Relaxed structures: TlSe

In TlSe, every Se atom was replaced by S or Te. Each began in the structure of TlSe, and the atoms and the lattice relaxed within its symmetry.

TlS (I4/mcm), held on the lattice of TlSe, relaxed in r2SCAN (VASP):
{"group": "I4/mcm", "cell": {"a": 8.147, "c": 7.084}, "sites": [["S", "8h", 0.1644, 0.3356, 0], ["Tl", "4a", 0, 0, 0.25], ["Tl", "4b", 0, 0.5, 0.25]]}

TlS (I4/mcm), held on the lattice of TlSe, relaxed in PBEsol (VASP):
{"group": "I4/mcm", "cell": {"a": 7.958, "c": 6.968}, "sites": [["S", "8h", 0.1691, 0.3309, 0], ["Tl", "4a", 0, 0, 0.25], ["Tl", "4b", 0, 0.5, 0.25]]}
